Relaxed structures: NbW

Films of NbW with (010) faces were cut to different thicknesses. Each has the bulk's composition, and bare surfaces. Indices refer to the conventional cell of the ordered crystal (Cmmm). On the cubic axes of the simpler crystal in which Nb and W aren't told apart, (010) is of the type {110}. The in-plane lattice was held at the bulk's, and all atoms relaxed.

The (010) surface of NbW (Cmmm), 6.8 Å film, relaxed in PBE (VASP):
6
Lattice="4.5864 0 0 0 3.238 0 0 0 17.5544" pbc="T T F"
Nb 0 1.619 6.456
W 2.293 0 6.604
Nb 0 0 8.777
W 2.293 1.619 8.777
W 2.293 0 10.95
Nb 0 1.619 11.099
